Crystal record: PbMgSe2 (Pmc21)

PbMgSe2 was derived from PbCdSe2 (Pmc21; itself made from CdSe by substitution) by replacing Cd by Mg.

The geometry is from HSE06 (VASP, 450 eV cutoff) under symmetry constraints. Values from r2SCAN (VASP) and the machine-learned potential MACE-MPA-0 follow a separate relaxation.

Computing times, on virtual CPUs of a shared Intel Xeon server
Method | k-points | One run
HSE06 (VASP) | 3×2×2 | 6.7 min on 1 CPU
r2SCAN (VASP) | 5×3×4 | 5.3 min on 1 CPU
SCAN0 (VASP) | 3×2×2 | 2.9 min on 2 CPUs
MACE-MPA-0 | n/a | under 1 s on 1 CPU
One run is the wall time to compute the 8-atom cell from scratch, at fixed geometry with those k-points, plus any analysis of its bands, orbitals and charges, which differs between methods. Semilocal runs correct the energies, forces and stresses of HSE06 (VASP) for a coarse k-mesh, and a single run's time leaves them out.

A machine-learned potential finds that this structure, once disturbed, distorts and gains at least 31 meV per atom. Spin-orbit coupling is left out of the properties listed below, though the crystal holds Pb. Optical values are for the mean permittivity over polarisations, from direct transitions, broadened by 0.1 eV or more, and lack excitons, local fields and phonons. They have a k-mesh of their own (10×6×8), which can leave them a few per cent off. For HSE06 they come from its own bands, often on a coarser mesh. The onset of absorption is not the band gap. In tests on known crystals, it was typically 23% too low in PBEsol and 8% too low in r2SCAN, but 9% too high with the hybrid HSE06. In tests on transparent crystals, the index at 589 nm was typically 11% too high in PBEsol and 6% too high in r2SCAN, and 3 or 4% off with the hybrid HSE06. The HSE06 k-mesh is coarse, which can put its gap about 0.1 eV off.

The crystal is orthorhombic (Pmc21). Its primitive cell in POSCAR format:
PbMgSe2
1.0
4.2971 0 0
0 9.1192 0
0 0 6.4776
Se Mg Pb
4 2 2
Direct
0 0.373 0.3889
0.5 0.2079 0.9053
0.5 0.7921 0.4053
0 0.627 0.8889
0 0.3516 0.9879
0 0.6484 0.4879
0.5 0.1761 0.4697
0.5 0.8239 0.9697

Property | HSE06 | r2SCAN | MACE-MPA-0
Band gap (eV) | 2.38 | 1.93 | n/a
Formation energy (eV/atom) | −0.923 | −0.972 | −0.835
Volume per atom (Å³) | 31.73 | 31.58 | 32.58
Onset of strong absorption (10 per μm), in eV | 3.16 | 2.79 | n/a
Reflectance at 589 nm (%) | 20.1 | 23.4 | n/a

In HSE06 the gap is indirect. PBEsol in the program VASP disagrees on the reflectance at 589 nm, giving 35.7%. SCAN0 typically makes a semiconductor's gap 0.7 eV too wide. The hybrid SCAN0 in the program VASP disagrees on the band gap, giving 3.16 eV.

At 0 K, PBEsol in the program VASP finds a vibration that is very soft or unstable.